Crystal record: Pd2HgTe3 (P-3m1)

Pd2HgTe3 was built from Pt2HgSe3 (P-3m1) by replacing Se by Te, then replacing Pt by Pd.

How was it computed?
The geometry is from PBEsol (Quantum ESPRESSO, 45 Ry cutoff) under symmetry constraints. Values from the machine-learned potential PET-OMat-S, r2SCAN (VASP) and optB88-vdW (VASP) follow a separate relaxation.

Computing times, on virtual CPUs of a shared server
Method | k-points | One run
PBEsol (Quantum ESPRESSO) | 5×5×6 | 2 min on 8 CPUs
optB88-vdW (VASP) | 5×5×6 | not given
r2SCAN (VASP) | 5×5×6 | not given
PET-OMat-S | n/a | under 1 s on 1 CPU
One run is the wall time to compute the 12-atom cell from scratch, at fixed geometry with those k-points, plus any analysis of its bands, orbitals and charges, which differs between methods.

The density of states is a broadened average over interpolated bands, and can be 20% or more from the value at the Fermi level itself.

Where are the atoms?
data_Pd2HgTe3
_symmetry_space_group_name_H-M 'P-3m1'
_symmetry_Int_Tables_number 164
_cell_length_a 7.909
_cell_length_b 7.909
_cell_length_c 5.294
_cell_angle_alpha 90
_cell_angle_beta 90
_cell_angle_gamma 120
loop_
_atom_site_label
_atom_site_fract_x
_atom_site_fract_y
_atom_site_fract_z
Te1 0.171 0.3421 0.2576
Pd1 0 0 0
Pd2 0 0.5 0
Hg1 0.6667 0.3333 0.3144

What is known of its stability?
At 0 K, PET-OMat-S finds no imaginary vibration in a supercell of 24 atoms.

What does the calculation predict?
Method | Formation energy (eV/atom) | Volume per atom (Å³) | Bulk modulus (GPa) | Density of states within 0.4 eV of E_F (states/eV per atom)
PBEsol | −0.290 | 23.90 | n/a | 0.32
PET-OMat-S | −0.336 | 25.57 | 47 | n/a
r2SCAN | n/a | 25.28 | n/a | 0.27
optB88-vdW | −0.288 | 25.48 | n/a | 0.33

It has no band gap in PBEsol.